Monoclinic Li2Sn3SiTe6 from first principles

This crystal was derived from Ag2Sn3GeTe6 (C2/m) by replacing Ag by Li, then replacing Ge by Si.

The geometry is from r2SCAN (VASP, 520 eV cutoff) under symmetry constraints. Values from PBEsol (VASP) and the machine-learned potential PET-OMAD-S follow a separate relaxation.

Computing times, on virtual CPUs of a shared Intel Xeon server
Method | k-points | One run
r2SCAN (VASP) | 8×4×8 | not given
r2SCAN (GPAW) | 8×4×8 | 15 min on 8 CPUs
PBEsol (VASP) | 8×4×8 | not given
TASK (VASP) | 8×4×8 | not given
HSE06 (VASP) | 8×4×8 | not given
PET-OMAD-S | n/a | under 1 s on 1 CPU
One run is the wall time to compute the 12-atom cell from scratch, at fixed geometry with those k-points, plus any analysis of its bands, orbitals and charges, which differs between methods. HSE06 (VASP) takes its exact exchange from every second k-point along each axis.

The density of states is a broadened average over interpolated bands, and can be 20% or more from the value at the Fermi level itself.

data_Li2Sn3SiTe6
_symmetry_space_group_name_H-M 'C2/m'
_symmetry_Int_Tables_number 12
_cell_length_a 18.616
_cell_length_b 4.246
_cell_length_c 8.625
_cell_angle_alpha 90
_cell_angle_beta 103.22
_cell_angle_gamma 90
loop_
_atom_site_label
_atom_site_fract_x
_atom_site_fract_y
_atom_site_fract_z
Si1 0 0 0.5
Li1 0.3316 0 0.1658
Sn1 0 0 0
Sn2 0.3323 0 0.6677
Te1 0.1592 0 0.5899
Te2 0.1706 0 0.0808
Te3 0.4973 0 0.2662

Formation energy (eV/atom): r2SCAN gives −0.375, PBEsol gives −0.365, PET-OMAD-S gives −0.373
Volume per atom (Å³): r2SCAN gives 27.65, PBEsol gives 26.58, PET-OMAD-S gives 26.43
Bulk modulus (GPa): PET-OMAD-S gives 40
Density of states within 0.4 eV of E_F (states/eV per atom): r2SCAN gives 0.35, PBEsol gives 0.36

It has no band gap in r2SCAN, and the states at the Fermi level are mainly Te p and Sn s. It has none in HSE06 either.

At 0 K, PET-OMAD-S finds no imaginary vibration in a supercell of 24 atoms.